Cs5KAs2 (P-6m2)

Cs5KAs2 was derived from Cs5KBi2 (P-6m2) by replacing Bi by As.

Method
The geometry is from r2SCAN (VASP, 450 eV cutoff) under symmetry constraints. Single-point runs followed with the hybrid HSE06 (VASP). Values from PBEsol (VASP) and the machine-learned potential SevenNet-0 follow a separate relaxation.

Computing times, on virtual CPUs of a shared Intel Xeon server
Method | k-points | One run
r2SCAN (VASP) | 6×6×3 | not given
r2SCAN (GPAW) | 6×6×3 | 1.8 min on 8 CPUs
PBEsol (VASP) | 6×6×3 | not given
LAK (VASP) | 6×6×3 | not given
HSE06 (VASP) | 4×4×2 | not given
SevenNet-0 | n/a | under 1 s on 1 CPU
One run is the wall time to compute the 8-atom cell from scratch, at fixed geometry with those k-points, plus any analysis of its bands, orbitals and charges, which differs between methods.

The density of states is a broadened average over interpolated bands, and can be 20% or more from the value at the Fermi level itself.

Properties
Property | Method and value
Band gap (eV) | r2SCAN gives 0.05, HSE06 gives 0.29, PBEsol gives 0.00
Formation energy (eV/atom) | r2SCAN gives −0.423, PBEsol gives −0.301, SevenNet-0 gives −0.293
Volume per atom (Å³) | r2SCAN gives 46.85, PBEsol gives 44.48, SevenNet-0 gives 48.64
Bulk modulus (GPa) | SevenNet-0 gives 10
Density of states at E_F (states/eV per atom) | PBEsol gives 0.26

BEEF-vdW in the program VASP disagrees on the density of states at E_F, giving 0.46 states/eV per atom.

Stability
At 0 K, SevenNet-0 finds a vibration that is very soft or unstable.

Structure
data_Cs5KAs2
_symmetry_space_group_name_H-M 'P-6m2'
_symmetry_Int_Tables_number 187
_cell_length_a 6.16
_cell_length_b 6.16
_cell_length_c 11.405
_cell_angle_alpha 90
_cell_angle_beta 90
_cell_angle_gamma 120
loop_
_atom_site_label
_atom_site_fract_x
_atom_site_fract_y
_atom_site_fract_z
K1 0 0 0.5
Cs1 0 0 0
Cs2 0.3333 0.6667 0.3323
Cs3 0.6667 0.3333 0.1668
As1 0.3333 0.6667 0
As2 0.6667 0.3333 0.5